Relaxed structures: CaIrO3

One point defect at a time was put into CaIrO3: O vacancy (4-fold site); Ir vacancy. The perfect cell has 30 atoms. Its lattice was held, and the atoms relaxed.

CaIrO3 (Cmcm), spin-polarized, relaxed in PBE (VASP):
{"group": "Cmcm", "cell": {"a": 3.215, "b": 9.869, "c": 7.358}, "sites": [["Ca", "4c", 0, 0.2509, 0.75], ["Ir", "4b", 0, 0.5, 0], ["O", "4c", 0, 0.4212, 0.25], ["O", "8f", 0, 0.125, 0.0501]]}

A neutral O vacancy (4-fold site) in CaIrO3 (Cmcm), 30-atom cell, spin-polarized, relaxed in PBE (VASP):
{"group": "Amm2", "cell": {"a": 7.358, "b": 9.645, "c": 9.869}, "sites": [["Ca", "2a", 0, 0, 0.0844], ["Ca", "2b", 0.5, 0, 0.5896], ["Ca", "4d", 0, 0.1677, 0.5811], ["Ca", "4e", 0.5, 0.1645, 0.0789], ["Ir", "4c", 0.2315, 0, 0.8334], ["Ir", "8f", 0.2494, 0.1667, 0.3339], ["O", "2b", 0.5, 0, 0.9074], ["O", "4c", 0.2011, 0, 0.4604], ["O", "4c", 0.3001, 0, 0.2079], ["O", "4d", 0, 0.1679, 0.2562], ["O", "4e", 0.5, 0.1649, 0.4127], ["O", "8f", 0.1943, 0.168, 0.9575], ["O", "8f", 0.2889, 0.1646, 0.7093]]}

A neutral Ir vacancy in CaIrO3 (Cmcm), 30-atom cell, spin-polarized, relaxed in PBE (VASP):
{"group": "C2/m", "cell": {"a": 9.869, "b": 9.645, "c": 7.358, "beta": 90.0}, "sites": [["Ca", "4i", 0.2081, 0, 0.2009], ["Ca", "8j", 0.2359, 0.1636, 0.7452], ["Ir", "2c", 0, 0, 0.5], ["Ir", "4g", 0, 0.3349, 0], ["Ir", "4h", 0, 0.3361, 0.5], ["O", "4i", 0.0629, 0, 0.7466], ["O", "4i", 0.1229, 0.5, 0.4473], ["O", "4i", 0.1291, 0.5, 0.0512], ["O", "8j", 0.0776, 0.3415, 0.7496], ["O", "8j", 0.122, 0.1659, 0.4475], ["O", "8j", 0.1359, 0.1996, 0.0566]]}
